Crystal record: Zn3HgS2Se2 (C2)

This crystal was derived from Hg2SSe (I-42d) by replacing 75% of the Hg by Zn in an ordered pattern.

Method
PBEsol: plane-wave DFT (VASP), gave the structure
HSE06: hybrid DFT (VASP), at the PBEsol geometry
MACE-MPA-0: machine-learned potential, relaxed for itself

Computing times, on virtual CPUs of a shared Intel Xeon server
Method | k-points | One run
PBEsol (VASP) | 6×6×6 | not given
r2SCAN (GPAW) | 6×6×6 | 6.5 min on 8 CPUs
HSE06 (VASP) | 3×3×3 | not given
MACE-MPA-0 | n/a | under 1 s on 1 CPU
One run is the wall time to compute the 8-atom cell from scratch, at fixed geometry with those k-points, plus any analysis of its bands, orbitals and charges, which differs between methods.

Spin-orbit coupling is left out of the properties listed below, though the crystal holds Hg. The formation energy's elemental references include the S8 molecule.

Structure
The crystal is monoclinic (C2). Its primitive cell in JSON:
{"lattice_angstrom": [[-2.8129, 2.8314, 5.612], [2.8129, -2.7987, 5.5956], [2.8129, 2.7987, -5.5956]], "species": ["S", "S", "Se", "Se", "Zn", "Zn", "Zn", "Hg"], "fractional": [[0.2727, 0.7728, 0.5316], [0.4773, 0.5089, 0.0001], [0.7406, 0.2407, 0.4669], [0.0094, 0.9763, 0.0001], [0.6073, 0.6279, 0.4851], [0.375, 0.858, 0.983], [0.1427, 0.1278, 0.5206], [0.875, 0.3877, 0.0127]]}

Properties
Method | Band gap (eV) | Formation energy (eV/atom) | Volume per atom (Å³) | Bulk modulus (GPa)
PBEsol | 0.87 | −0.589 | 22.19 | 67
HSE06 | 2.05 | n/a | n/a | n/a
MACE-MPA-0 | n/a | −0.606 | 23.45 | 57

In PBEsol the gap is direct; the valence edge is mainly Se p and S p; the conduction edge is mainly Zn s, S s, Se s and Hg s.

Stability
At 0 K, PBEsol finds no imaginary vibration at the zone centre. Its PBEsol energy of mixing from Hg2SSe and Zn2SSe in the I-42d structure is +9 meV/atom.